Relaxed structures: DyNi2Si2

Films of DyNi2Si2 with (100) faces were cut to different thicknesses. Each has the bulk's composition, and bare surfaces. The in-plane lattice was held at the bulk's, and all atoms relaxed.

DyNi2Si2 (I4/mmm), spin-polarized, relaxed in PBEsol:
{"group": "I4/mmm", "cell": {"a": 3.925, "c": 9.412}, "sites": [["Dy", "2a", 0, 0, 0], ["Ni", "4d", 0, 0.5, 0.25], ["Si", "4e", 0, 0, 0.3729]]}

DyNi2Si2 (I4/mmm), spin-polarized, relaxed in r2SCAN:
{"group": "I4/mmm", "cell": {"a": 3.948, "c": 9.472}, "sites": [["Dy", "2a", 0, 0, 0], ["Ni", "4d", 0, 0.5, 0.25], ["Si", "4e", 0, 0, 0.3721]]}

The (100) surface of DyNi2Si2 (I4/mmm), 3.9 Å film, spin-polarized, relaxed in PBEsol:
10
Lattice="9.4118 0 0 0 3.9252 0 0 0 14.9625" pbc="T T F"
Si 1.245 1.963 6.3
Si 8.167 1.963 6.3
Ni 2.249 0 6.736
Ni 7.163 0 6.736
Dy 4.706 1.963 6.731
Dy 0 0 8.232
Ni 2.457 1.963 8.227
Ni 6.954 1.963 8.227
Si 3.461 0 8.663
Si 5.951 0 8.663

The (100) surface of DyNi2Si2 (I4/mmm), 5.9 Å film, spin-polarized, relaxed in PBEsol:
15
Lattice="9.4118 0 0 0 3.9252 0 0 0 16.925" pbc="T T F"
Si 1.264 1.963 6.399
Si 8.148 1.963 6.399
Dy 4.706 1.963 6.478
Ni 2.267 0 6.687
Ni 7.145 0 6.687
Dy 0 0 8.463
Si 3.542 0 8.463
Si 5.87 0 8.463
Ni 2.333 1.963 8.463
Ni 7.079 1.963 8.463
Ni 2.267 0 10.238
Ni 7.145 0 10.238
Dy 4.706 1.963 10.447
Si 1.264 1.963 10.526
Si 8.148 1.963 10.526
